Relaxed structures: MoSeTe

One point defect at a time was put into MoSeTe: Mo vacancy (next to 6 Te); Te vacancy; F interstitial. The perfect cell has 24 atoms. Its lattice was held, and the atoms relaxed.

A neutral F interstitial in MoSeTe (P-6m2), 24-atom cell, spin-polarized, relaxed in rev-vdW-DF2 (VASP):
{"group": "P3m1", "cell": {"a": 6.832, "c": 13.553}, "sites": [["F", "1a", 0, 0, 0.7637], ["Mo", "1a", 0, 0, 0.0161], ["Mo", "1c", "2/3", "1/3", 0.4956], ["Mo", "3d", 0.0008, 0.5004, 0.0169], ["Mo", "3d", 0.1752, 0.3504, 0.4929], ["Se", "1c", "2/3", "1/3", 0.1364], ["Se", "1c", "2/3", "1/3", 0.8952], ["Se", "3d", 0.1662, 0.3325, 0.1369], ["Se", "3d", 0.1689, 0.3378, 0.8969], ["Te", "1a", 0, 0, 0.3619], ["Te", "1a", 0, 0, 0.61], ["Te", "3d", 0.5006, 0.0011, 0.6353], ["Te", "3d", 0.5014, 0.0028, 0.3545]]}
